Relaxed structures: Mg3Zn3S5Se

In Mg3Zn3S5Se, every Mg atom was replaced by Cu, Cd or Hg. Each began in the structure of Mg3Zn3S5Se, and the atoms and the lattice relaxed within its symmetry.

Mg3Zn3S5Se (P1), relaxed in r2SCAN (VASP):
12
Lattice="-0.0193 6.3934 -3.9634 -3.4325 6.387 1.9731 3.3969 6.3886 1.9721" pbc="T T T"
Zn -1.187 6.443 -1.884
S -1.127 8.798 -1.899
S 0.006 5.564 -0.082
Zn 2.189 6.393 -0.081
Mg -0.01 3.103 -0.022
S 2.161 8.74 -0.027
Zn -0.006 9.625 0.003
Mg -0.058 15.914 -0.006
Se -0.132 18.458 -0.009
S 0.004 11.992 0.053
S -1.103 8.81 1.898
Mg -1.053 6.383 1.951

Zn3Cu3S5Se (P1), relaxed in PBEsol (VASP):
12
Lattice="-0.0391 6.2105 -3.7625 -3.2488 6.1823 1.8195 3.1814 6.1643 1.8232" pbc="T T T"
S -1.137 8.502 -1.971
Zn -1.124 6.208 -1.829
Zn 2.07 6.248 -0.083
Zn -0.071 9.277 -0.066
S -0.101 11.588 -0.117
Cu -0.092 15.351 -0.121
Se -0.026 17.707 -0.135
Cu -0.018 3.125 0.001
S -0.051 5.37 0.022
S 2.133 8.541 -0.043
Cu -1.014 6.293 1.823
S -1.18 8.491 1.831

Zn3Cd3S5Se (P1), relaxed in PBEsol (VASP):
12
Lattice="-0.0234 6.5038 -4.0269 -3.4693 6.4808 1.9748 3.429 6.4795 1.9759" pbc="T T T"
Cd -1.068 12.956 -2.059
Zn -1.219 6.564 -1.908
S -1.122 8.905 -1.887
S 0.029 5.665 -0.169
Zn 2.204 6.471 -0.136
S 2.118 8.806 -0.07
Se -0.206 18.832 -0.067
Cd -0.03 3.126 -0.036
Zn 0.002 9.766 -0.026
Cd -0.062 16.235 -0.027
S 0.041 12.13 0.068
S -1.076 8.965 1.851

Zn3Hg3S5Se (P1), relaxed in PBEsol (VASP):
12
Lattice="-0.0248 6.5453 -4.036 -3.4784 6.521 1.9764 3.4374 6.519 1.9787" pbc="T T T"
Hg -1.029 13.029 -2.068
Zn -1.227 6.608 -1.905
S -1.14 8.948 -1.873
S 0.04 5.687 -0.193
S 2.099 8.843 -0.083
Se -0.207 18.995 -0.074
Hg -0.046 3.103 -0.033
Zn -0.006 9.825 -0.03
Hg -0.072 16.4 -0.016
S 0.053 12.189 0.077
Zn -1.272 13.027 1.824
S -1.074 9.026 1.85

Zn3Cd3S5Se (P1), held on the lattice of Mg3Zn3S5Se, relaxed in r2SCAN (VASP):
12
Lattice="-0.0193 6.3935 -3.9635 -3.4327 6.3871 1.9732 3.3971 6.3887 1.9723" pbc="T T T"
Cd -1.034 12.723 -2.007
Zn -1.207 6.477 -1.854
S -1.115 8.784 -1.821
S 0.037 5.55 -0.167
Zn 2.177 6.367 -0.125
S 2.085 8.668 -0.06
Cd -0.03 3.029 -0.033
Zn 0.008 9.632 0.008
Cd -0.062 16.021 0.021
Se -0.204 18.589 -0.005
S 0.058 11.952 0.118
S -1.048 8.825 1.859

Zn3Cd3S5Se (P1), held on the lattice of Mg3Zn3S5Se, relaxed in PBEsol (VASP):
12
Lattice="-0.0214 6.3586 -3.9573 -3.4254 6.3515 1.9672 3.3876 6.3516 1.9674" pbc="T T T"
Zn -1.205 6.436 -1.855
S -1.112 8.737 -1.824
S 0.031 5.521 -0.162
Zn 2.169 6.325 -0.126
S 2.084 8.623 -0.055
Cd -0.03 3.014 -0.031
Zn 0.007 9.579 0.004
Cd -0.063 15.919 0.018
Se -0.203 18.48 -0.012
S 0.05 11.891 0.107
Cd -1.016 6.298 1.949
S -1.051 8.781 1.855
